Relaxed structures: VSe2

In VSe2 at 0.5 GPa, every V atom was replaced by Ti or Zr. Each began in the structure of VSe2, and the atoms and the lattice relaxed at 0.5 GPa within its symmetry.

VSe2 (P-3m1), at 0.5 GPa, spin-polarized, relaxed in r2SCAN+D3(BJ) (our DFT code):
{"group": "P-3m1", "cell": {"a": 3.395, "c": 6.023}, "sites": [["Se", "2d", "1/3", "2/3", 0.254], ["V", "1a", 0, 0, 0]]}

VSe2 (P-3m1), at 0.5 GPa, spin-polarized, relaxed in rVV10 (VASP):
{"group": "P-3m1", "cell": {"a": 3.411, "c": 6.139}, "sites": [["Se", "2d", "1/3", "2/3", 0.256], ["V", "1a", 0, 0, 0]]}

VSe2 (P-3m1), at 0.5 GPa, spin-polarized, relaxed in LDA (our DFT code) (doubtful):
{"group": "P-3m1", "cell": {"a": 3.249, "c": 5.889}, "sites": [["Se", "2d", "1/3", "2/3", 0.2639], ["V", "1a", 0, 0, 0]]}

VSe2 (P-3m1), at 0.5 GPa, spin-polarized, relaxed in r2SCAN+rVV10 (VASP):
{"group": "P-3m1", "cell": {"a": 3.406, "c": 6.067}, "sites": [["Se", "2d", "1/3", "2/3", 0.2524], ["V", "1a", 0, 0, 0]]}

VSe2 (P-3m1), at 0.5 GPa, spin-polarized, relaxed in HSE06+D3(BJ) (our DFT code):
{"group": "P-3m1", "cell": {"a": 3.358, "c": 5.765}, "sites": [["Se", "2d", "1/3", "2/3", 0.2623], ["V", "1a", 0, 0, 0]]}

VSe2 (P-3m1), at 0.5 GPa, spin-polarized, relaxed in optB88-vdW (SIESTA):
{"group": "P-3m1", "cell": {"a": 3.45, "c": 6.11}, "sites": [["Se", "2d", "1/3", "2/3", 0.2543], ["V", "1a", 0, 0, 0]]}

TiSe2 (P-3m1), at 0.5 GPa, relaxed in r2SCAN+D3(BJ) (our DFT code):
{"group": "P-3m1", "cell": {"a": 3.528, "c": 5.971}, "sites": [["Se", "2d", "1/3", "2/3", 0.2546], ["Ti", "1a", 0, 0, 0]]}

TiSe2 (P-3m1), at 0.5 GPa, relaxed in rVV10 (VASP):
{"group": "P-3m1", "cell": {"a": 3.576, "c": 6.021}, "sites": [["Se", "2d", "1/3", "2/3", 0.2577], ["Ti", "1a", 0, 0, 0]]}

TiSe2 (P-3m1), at 0.5 GPa, relaxed in r2SCAN+rVV10 (VASP):
{"group": "P-3m1", "cell": {"a": 3.54, "c": 6.025}, "sites": [["Se", "2d", "1/3", "2/3", 0.2527], ["Ti", "1a", 0, 0, 0]]}

TiSe2 (P-3m1), at 0.5 GPa, relaxed in HSE06+D3(BJ) (our DFT code):
{"group": "P-3m1", "cell": {"a": 3.466, "c": 5.755}, "sites": [["Se", "2d", "1/3", "2/3", 0.2646], ["Ti", "1a", 0, 0, 0]]}

ZrSe2 (P-3m1), at 0.5 GPa, relaxed in r2SCAN+D3(BJ) (our DFT code):
{"group": "P-3m1", "cell": {"a": 3.775, "c": 6.107}, "sites": [["Se", "2d", "1/3", "2/3", 0.2569], ["Zr", "1a", 0, 0, 0]]}

ZrSe2 (P-3m1), at 0.5 GPa, relaxed in rVV10 (VASP):
{"group": "P-3m1", "cell": {"a": 3.815, "c": 6.135}, "sites": [["Se", "2d", "1/3", "2/3", 0.2613], ["Zr", "1a", 0, 0, 0]]}

ZrSe2 (P-3m1), at 0.5 GPa, relaxed in LDA (our DFT code):
{"group": "P-3m1", "cell": {"a": 3.682, "c": 5.904}, "sites": [["Se", "2d", "1/3", "2/3", 0.2689], ["Zr", "1a", 0, 0, 0]]}

ZrSe2 (P-3m1), at 0.5 GPa, relaxed in r2SCAN+rVV10 (VASP):
{"group": "P-3m1", "cell": {"a": 3.781, "c": 6.125}, "sites": [["Se", "2d", "1/3", "2/3", 0.2565], ["Zr", "1a", 0, 0, 0]]}

ZrSe2 (P-3m1), at 0.5 GPa, relaxed in HSE06+D3(BJ) (our DFT code):
{"group": "P-3m1", "cell": {"a": 3.71, "c": 5.904}, "sites": [["Se", "2d", "1/3", "2/3", 0.2675], ["Zr", "1a", 0, 0, 0]]}

ZrSe2 (P-3m1), at 0.5 GPa, relaxed in optB88-vdW (SIESTA):
{"group": "P-3m1", "cell": {"a": 3.798, "c": 6.145}, "sites": [["Se", "2d", "1/3", "2/3", 0.2586], ["Zr", "1a", 0, 0, 0]]}
